Trigonal Pb2CGe from first principles

Pb2CGe was built from Si2CGe (R3m; itself made from Si by substitution) by replacing Si by Pb.

Method
The geometry is from PBE (GPAW, 550 eV cutoff) under symmetry constraints. Values from the machine-learned potential PET-MAD-S 1.6 and r2SCAN (our DFT code) follow a separate relaxation.

Computing times, on virtual CPUs of a shared Intel Xeon (Granite Rapids) server
Method | k-points | One run
PBE (GPAW) | 11×11×11 | 5.3 min on 8 CPUs
r2SCAN (our DFT code) | 11×11×11 | not given
PET-MAD-S 1.6 | n/a | under 1 s on 1 CPU
One run is the wall time to compute the 4-atom cell from scratch, at fixed geometry with those k-points, plus any analysis of its bands, orbitals and charges, which differs between methods.

The density of states is a broadened average over interpolated bands, and can be 20% or more from the value at the Fermi level itself. The formation energy's elemental references include diamond-cubic C. The Fermi velocity is from interpolated bands, which at times puts it 10 to 20% too low.

Structure
{"space_group": "R3m (No. 160, hexagonal axes)", "abc_angstrom": [4.116, 4.116, 21.2], "angles": [90, 90, 120], "sites": [["C", "3a", 0, 0, 0.7508], ["Pb", "3a", 0, 0, 0.8595], ["Pb", "3a", 0, 0, 0.3863], ["Ge", "3a", 0, 0, 0.2533]]}

Properties
Property | Method and value
Formation energy (eV/atom) | PBE gives 0.966, PET-MAD-S 1.6 gives 0.971, r2SCAN gives 0.959
Volume per atom (Å³) | PBE gives 25.92, PET-MAD-S 1.6 gives 25.27, r2SCAN gives 25.19
Bulk modulus (GPa) | PET-MAD-S 1.6 gives 54
Density of states at E_F (states/eV per atom) | PBE gives 0.27, r2SCAN gives 0.21
Mean Fermi velocity (10⁵ m/s) | PBE gives 7.6, r2SCAN gives 8.4

It has no band gap in PBE, and the states at the Fermi level are mainly Pb p, Ge p and C p.

Stability
At 0 K, PET-MAD-S 1.6 finds no imaginary vibration in a supercell of 32 atoms. In PBE it is unstable against its elements.